Relaxed structures: PtS

One point defect at a time was put into strained PtS: S vacancy; Pt vacancy; S-on-Pt antisite. The perfect cell has 32 atoms. Its lattice was held, and the atoms relaxed.

PtS (P42/mmc), under -0.75% of biaxial strain in the (001) plane, relaxed in PBE (CP2K):
{"group": "P4_2/mmc", "cell": {"a": 3.449, "c": 6.259}, "sites": [["Pt", "2c", 0, 0.5, 0], ["S", "2e", 0, 0, 0.25]]}

A neutral S vacancy in PtS (P42/mmc), under -0.75% of biaxial strain in the (001) plane, 32-atom cell, relaxed in PBEsol (our DFT code):
{"group": "I-42m", "cell": {"a": 9.756, "c": 12.213}, "sites": [["Pt", "8i", 0.1165, 0.1165, 0.1195], ["Pt", "8i", 0.1278, 0.1278, 0.6249], ["Pt", "16j", 0.1222, 0.3717, 0.3733], ["S", "2b", 0, 0, 0.5], ["S", "4c", 0, 0.5, 0], ["S", "4d", 0, 0.5, 0.25], ["S", "4e", 0, 0, 0.2487], ["S", "8i", 0.2431, 0.2431, 0.2459], ["S", "8i", 0.2464, 0.2464, 0.9985]]}

A neutral S vacancy in PtS (P42/mmc), under -0.75% of biaxial strain in the (001) plane, 32-atom cell, relaxed in PBE (CP2K):
{"group": "I-42m", "cell": {"a": 9.756, "c": 12.517}, "sites": [["Pt", "8i", 0.1162, 0.1162, 0.121], ["Pt", "8i", 0.1279, 0.1279, 0.6245], ["Pt", "16j", 0.1231, 0.3726, 0.3735], ["S", "2b", 0, 0, 0.5], ["S", "4c", 0, 0.5, 0], ["S", "4d", 0, 0.5, 0.25], ["S", "4e", 0, 0, 0.2499], ["S", "8i", 0.244, 0.244, 0.2465], ["S", "8i", 0.2454, 0.2454, 0.9988]]}

A neutral Pt vacancy in PtS (P42/mmc), under -0.75% of biaxial strain in the (001) plane, 32-atom cell, relaxed in PBEsol (our DFT code):
{"group": "Fmmm", "cell": {"a": 12.213, "b": 13.797, "c": 13.797}, "sites": [["Pt", "4b", 0, 0, 0.5], ["Pt", "8c", 0, 0.25, 0.25], ["Pt", "8h", 0, 0.237, 0], ["Pt", "8i", 0, 0, 0.251], ["Pt", "32p", 0.2478, 0.1283, 0.3752], ["S", "16o", 0.1215, 0.1299, 0.5], ["S", "16o", 0.1307, 0.1185, 0], ["S", "32p", 0.1249, 0.1254, 0.2484]]}

A neutral Pt vacancy in PtS (P42/mmc), under -0.75% of biaxial strain in the (001) plane, 32-atom cell, relaxed in PBE (CP2K):
{"group": "Fmmm", "cell": {"a": 12.517, "b": 13.797, "c": 13.797}, "sites": [["Pt", "4b", 0, 0, 0.5], ["Pt", "8c", 0, 0.25, 0.25], ["Pt", "8h", 0, 0.238, 0], ["Pt", "8i", 0, 0, 0.2514], ["Pt", "32p", 0.2486, 0.1294, 0.3756], ["S", "16o", 0.1221, 0.13, 0.5], ["S", "16o", 0.1287, 0.117, 0], ["S", "32p", 0.125, 0.1255, 0.2489]]}

A neutral S-on-Pt antisite in PtS (P42/mmc), under -0.75% of biaxial strain in the (001) plane, 32-atom cell, relaxed in PBEsol (our DFT code):
{"group": "Fmmm", "cell": {"a": 12.213, "b": 13.797, "c": 13.797}, "sites": [["Pt", "4b", 0, 0, 0.5], ["Pt", "8c", 0, 0.25, 0.25], ["Pt", "8h", 0, 0.2463, 0], ["Pt", "8i", 0, 0, 0.2519], ["Pt", "32p", 0.2489, 0.1265, 0.3747], ["S", "4a", 0, 0, 0], ["S", "16o", 0.1236, 0.1268, 0.5], ["S", "16o", 0.1291, 0.1251, 0], ["S", "32p", 0.1248, 0.1251, 0.2496]]}

A neutral S-on-Pt antisite in PtS (P42/mmc), under -0.75% of biaxial strain in the (001) plane, 32-atom cell, relaxed in PBE (CP2K):
{"group": "Fmmm", "cell": {"a": 12.517, "b": 13.797, "c": 13.797}, "sites": [["Pt", "4b", 0, 0, 0.5], ["Pt", "8c", 0, 0.25, 0.25], ["Pt", "8h", 0, 0.2464, 0], ["Pt", "8i", 0, 0, 0.2532], ["Pt", "32p", 0.2492, 0.1267, 0.3748], ["S", "4a", 0, 0, 0], ["S", "16o", 0.1239, 0.1268, 0.5], ["S", "16o", 0.1285, 0.1249, 0], ["S", "32p", 0.1248, 0.1251, 0.2499]]}
